Crystal record: HfZrSn (I4mm)

This crystal was modelled from HfNbSn (I4mm) by replacing Nb by Zr.

How was it computed?
We optimised the atoms and lattice with plane-wave r2SCAN in our DFT code, keeping the symmetry. For comparison we relaxed it with the hybrid HSE06 (our DFT code).

Computing times, on virtual CPUs of a shared Intel Xeon server
Method | k-points | One run
r2SCAN (our DFT code) | 11×11×11 | 2.4 min on 1 CPU
OFR2 (VASP) | 11×11×11 | not given
r2SCAN+SOC (our DFT code) | 11×11×11 | 3.9 min on 1 CPU
HSE06 (our DFT code) | 10×10×10 | 96 s on 6 CPUs
One run is the wall time to compute the 3-atom cell from scratch, at fixed geometry with those k-points, plus any analysis of its bands, orbitals and charges, which differs between methods.

The plasma energy is the unscreened one, from the bands' slopes on the Fermi surface, which was sampled on a fine grid of its own, and not on the k-mesh. It is not the plasmon's energy, which is shifted by transitions between bands. Among metals that have been measured, Drude fits to optical data mostly come within 10% of such values for simple and noble metals. They are up to about 40% lower for transition metals and their compounds, and lower still for strongly correlated ones. The mean over directions is a root mean square. Spin-orbit coupling can matter with Hf: in tests on metals with 5d elements, it lowered the plasma energy by 5% typically and 17% at most. The resistivity is only the part that phonons cause in a perfect, ordered crystal, by the Boltzmann equation with harmonic phonons and no thermal expansion. In tests, half of 74 compounds measured 1.1 to 2 times r2SCAN's value, or 1.2 to 2.1 times PBEsol's, in part from their defects. A quarter measured more, carbides often several times as much, and a few about a third less than was computed. Spin-orbit coupling is left out, and can matter with Hf: in tests with Ta, W, Re, Ir and Pt, leaving it out put the resistivity 4 to 36% low. The mean over directions is the inverse of the mean conductivity, and is near a polycrystal's value. HSE06 tends to make a metal's bands too wide and its moments too large, so a GGA is often nearer to measurement.

Where are the atoms?
The crystal is tetragonal (I4mm). Its primitive cell in JSON:
{"lattice_angstrom": [[0.0, -3.6922, 0.0], [-3.6922, 0.0, 0.0], [1.8461, -1.8461, -4.861]], "species": ["Zr", "Sn", "Hf"], "fractional": [[0.3342, 0.6658, 0.3316], [0.6697, 0.3303, 0.6606], [0.0077, 0.9923, 0.9846]]}

What is known of its stability?
At 0 K, r2SCAN finds no imaginary vibration in a supercell of 192 atoms.

What does the calculation predict?
Method | Formation energy (eV/atom) | Volume per atom (Å³) | Resistivity from phonons at 300 K (mean over directions), in μΩ cm | Drude plasma energy (mean over directions), in eV
r2SCAN | −0.401 | 22.09 | 44.5 | 2.62
HSE06 | −0.431 | 22.04 | n/a | n/a

It has no band gap in r2SCAN, and the states at the Fermi level are mainly Zr d and Hf d. It has none in HSE06 either.